Relaxed structures: SiO2

In SiO2, every Si atom was replaced by Ti or Sn. Each began in the structure of SiO2, and the atoms and the lattice relaxed within its symmetry.

SiO2 (P21), relaxed in PBEsol (Quantum ESPRESSO):
{"group": "P2_1", "cell": {"a": 4.984, "b": 8.309, "c": 5.068, "beta": 119.41}, "sites": [["O", "2a", 0.0387, 0.8937, 0.4323], ["O", "2a", 0.1553, 0.1869, 0.311], ["O", "2a", 0.1758, 0.9374, 0.9986], ["O", "2a", 0.395, 0.4797, 0.4349], ["Si", "2a", 0.0863, 0.3742, 0.3295], ["Si", "2a", 0.2421, 0.9997, 0.3274]]}

TiO2 (Cmc21), relaxed in PBEsol (Quantum ESPRESSO):
{"group": "Cmc2_1", "cell": {"a": 5.89, "b": 10.201, "c": 9.604}, "sites": [["O", "4a", 0, 0.0006, 0.4373], ["O", "4a", 0, 0.1667, 0.1869], ["O", "8b", 0.25, 0.2494, 0.9367], ["Ti", "4a", 0, 0.1662, 0.9993], ["Ti", "4a", 0, 0.1671, 0.3746]]}

TiO2 (Cmc21), relaxed in r2SCAN (VASP):
{"group": "Cmc2_1", "cell": {"a": 5.914, "b": 10.244, "c": 9.645}, "sites": [["O", "4a", 0, 0.0004, 0.0627], ["O", "4a", 0, 0.1667, 0.3131], ["O", "8b", 0.25, 0.2496, 0.5632], ["Ti", "4a", 0, 0.1664, 0.5007], ["Ti", "4a", 0, 0.167, 0.1254]]}

SnO2 (P21), relaxed in PBEsol (Quantum ESPRESSO):
{"group": "P2_1", "cell": {"a": 5.399, "b": 9.513, "c": 5.732, "beta": 117.98}, "sites": [["O", "2a", 0.1198, 0.5278, 0.7998], ["O", "2a", 0.2692, 0.1342, 0.9767], ["O", "2a", 0.2956, 0.8211, 0.0795], ["O", "2a", 0.4601, 0.5208, 0.4111], ["Sn", "2a", 0.2495, 0.9968, 0.2245], ["Sn", "2a", 0.4161, 0.6276, 0.1033]]}

SnO2 (P21), relaxed in r2SCAN (VASP):
{"group": "P2_1", "cell": {"a": 5.428, "b": 9.535, "c": 5.764, "beta": 117.67}, "sites": [["O", "2a", 0.1173, 0.5294, 0.8042], ["O", "2a", 0.2795, 0.1324, 0.9853], ["O", "2a", 0.3008, 0.8192, 0.0995], ["O", "2a", 0.4716, 0.5219, 0.4096], ["Sn", "2a", 0.2517, 0.9975, 0.2284], ["Sn", "2a", 0.4132, 0.6279, 0.1008]]}
